Computed properties of Ag3Au3Sb2 (R3m)

Ag3Au3Sb2 was modelled from Ag3Cu3Sn2 (R3m; itself made from Cu3Al by substitution) by replacing Cu by Au, then replacing Sn by Sb.

We optimised the atoms and lattice with plane-wave PBEsol in VASP, keeping the symmetry. For comparison we relaxed it with the machine-learned potential PET-OMat-S.

Computing times, on virtual CPUs of a shared server
Method | k-points | One run
PBEsol (VASP) | 9×9×9 | 5.6 min on 1 CPU
PET-OMat-S | n/a | under 1 s on 1 CPU
One run is the wall time to compute the 8-atom cell from scratch, at fixed geometry with those k-points, plus any analysis of its bands, orbitals and charges, which differs between methods.

A machine-learned potential finds that this structure, once disturbed, distorts and gains at least 89 meV per atom. The density of states is a broadened average over interpolated bands, and can be 20% or more from the value at the Fermi level itself.

data_Ag3Au3Sb2
_symmetry_space_group_name_H-M 'R3m'
_symmetry_Int_Tables_number 160
_cell_length_a 4.754
_cell_length_b 4.754
_cell_length_c 23.268
_cell_angle_alpha 90
_cell_angle_beta 90
_cell_angle_gamma 120
loop_
_atom_site_label
_atom_site_fract_x
_atom_site_fract_y
_atom_site_fract_z
Au1 0 0 0.7501
Au2 0 0 0.1267
Au3 0 0 0.2504
Ag1 0 0 0.373
Ag2 0 0 0.8771
Ag3 0 0 0.6238
Sb1 0 0 0.0012
Sb2 0 0 0.4978

At 0 K, PET-OMat-S finds it unstable, with imaginary vibration at the zone centre (down to 37i cm⁻¹). In PBEsol it is unstable against its elements.

Property | PBEsol | PET-OMat-S
Formation energy (eV/atom) | 0.105 | 0.096
Volume per atom (Å³) | 18.98 | 20.09
Density of states at E_F (states/eV per atom) | 0.41 | n/a

It has no band gap in PBEsol.